Relaxed structures: PdAs2

In PdAs2, one Pd atom in 8 was replaced by Cu, Pt or Au. All runs used one cell of 24 atoms, in which the atoms and the lattice relaxed.

PdAs2 (Pa-3), relaxed in optB88-vdW (CP2K):
{"group": "Pa-3", "cell": {"a": 6.135}, "sites": [["As", "8c", 0.1165, 0.6165, 0.8835], ["Pd", "4a", 0, 0, 0]]}

Cu substituting for Pd in PdAs2 (Pa-3), 1 in 8, relaxed in r2SCAN (VASP):
{"group": "R-3", "cell": {"a": 8.5, "c": 20.925}, "sites": [["As", "6c", 0, 0, 0.1922], ["As", "6c", 0, 0, 0.3078], ["As", "18f", 0.0101, 0.2528, 0.5632], ["As", "18f", 0.0125, 0.2569, 0.0642], ["Cu", "3b", 0, 0, 0.5], ["Pd", "3a", 0, 0, 0], ["Pd", "9d", 0, 0.5, 0.5], ["Pd", "9e", 0, 0.5, 0]]}

Cu substituting for Pd in PdAs2 (Pa-3), 1 in 8, relaxed in PBEsol (VASP):
{"group": "R-3", "cell": {"a": 8.439, "c": 20.77}, "sites": [["As", "6c", 0, 0, 0.1914], ["As", "6c", 0, 0, 0.3086], ["As", "18f", 0.0075, 0.2512, 0.5628], ["As", "18f", 0.0105, 0.2558, 0.064], ["Cu", "3b", 0, 0, 0.5], ["Pd", "3a", 0, 0, 0], ["Pd", "9d", 0, 0.5, 0.5], ["Pd", "9e", 0, 0.5, 0]]}

Cu substituting for Pd in PdAs2 (Pa-3), 1 in 8, relaxed in optB88-vdW (CP2K):
{"group": "R-3", "cell": {"a": 8.654, "c": 21.302}, "sites": [["As", "6c", 0, 0, 0.1919], ["As", "6c", 0, 0, 0.3081], ["As", "18f", 0.0094, 0.2528, 0.5632], ["As", "18f", 0.012, 0.2566, 0.0642], ["Cu", "3b", 0, 0, 0.5], ["Pd", "3a", 0, 0, 0], ["Pd", "9d", 0, 0.5, 0.5], ["Pd", "9e", 0, 0.5, 0]]}

Pt substituting for Pd in PdAs2 (Pa-3), 1 in 8, relaxed in r2SCAN (VASP):
{"group": "R-3", "cell": {"a": 8.52, "c": 20.881}, "sites": [["As", "6c", 0, 0, 0.192], ["As", "6c", 0, 0, 0.308], ["As", "18f", 0.0117, 0.2558, 0.064], ["As", "18f", 0.0123, 0.2556, 0.5641], ["Pd", "3a", 0, 0, 0], ["Pd", "9d", 0, 0.5, 0.5], ["Pd", "9e", 0, 0.5, 0], ["Pt", "3b", 0, 0, 0.5]]}

Pt substituting for Pd in PdAs2 (Pa-3), 1 in 8, relaxed in PBEsol (VASP):
{"group": "R-3", "cell": {"a": 8.464, "c": 20.745}, "sites": [["As", "6c", 0, 0, 0.1912], ["As", "6c", 0, 0, 0.3088], ["As", "18f", 0.0096, 0.2547, 0.0638], ["As", "18f", 0.0103, 0.2551, 0.564], ["Pd", "3a", 0, 0, 0], ["Pd", "9d", 0, 0.5, 0.5], ["Pd", "9e", 0, 0.5, 0], ["Pt", "3b", 0, 0, 0.5]]}

Pt substituting for Pd in PdAs2 (Pa-3), 1 in 8, relaxed in optB88-vdW (CP2K):
{"group": "R-3", "cell": {"a": 8.67, "c": 21.251}, "sites": [["As", "6c", 0, 0, 0.1918], ["As", "6c", 0, 0, 0.3083], ["As", "18f", 0.011, 0.2554, 0.0639], ["As", "18f", 0.0116, 0.2552, 0.564], ["Pd", "3a", 0, 0, 0], ["Pd", "9d", 0, 0.5, 0.5], ["Pd", "9e", 0, 0.5, 0], ["Pt", "3b", 0, 0, 0.5]]}

Au substituting for Pd in PdAs2 (Pa-3), 1 in 8, relaxed in r2SCAN (VASP):
{"group": "R-3", "cell": {"a": 8.557, "c": 20.97}, "sites": [["As", "6c", 0, 0, 0.1919], ["As", "6c", 0, 0, 0.308], ["As", "18f", 0.0103, 0.2554, 0.0638], ["As", "18f", 0.0127, 0.2618, 0.5654], ["Au", "3b", 0, 0, 0.5], ["Pd", "3a", 0, 0, 0], ["Pd", "9d", 0, 0.5, 0.5], ["Pd", "9e", 0, 0.5, 0]]}

Au substituting for Pd in PdAs2 (Pa-3), 1 in 8, relaxed in PBEsol (VASP):
{"group": "R-3", "cell": {"a": 8.496, "c": 20.834}, "sites": [["As", "6c", 0, 0, 0.1911], ["As", "6c", 0, 0, 0.3088], ["As", "18f", 0.0078, 0.254, 0.0635], ["As", "18f", 0.0109, 0.2611, 0.5653], ["Au", "3b", 0, 0, 0.5], ["Pd", "3a", 0, 0, 0], ["Pd", "9d", 0, 0.5, 0.5], ["Pd", "9e", 0, 0.5, 0]]}

Au substituting for Pd in PdAs2 (Pa-3), 1 in 8, relaxed in optB88-vdW (CP2K):
{"group": "R-3", "cell": {"a": 8.706, "c": 21.346}, "sites": [["As", "6c", 0, 0, 0.1917], ["As", "6c", 0, 0, 0.3083], ["As", "18f", 0.0097, 0.255, 0.0637], ["As", "18f", 0.012, 0.2613, 0.5653], ["Au", "3b", 0, 0, 0.5], ["Pd", "3a", 0, 0, 0], ["Pd", "9d", 0, 0.5, 0.5], ["Pd", "9e", 0, 0.5, 0]]}
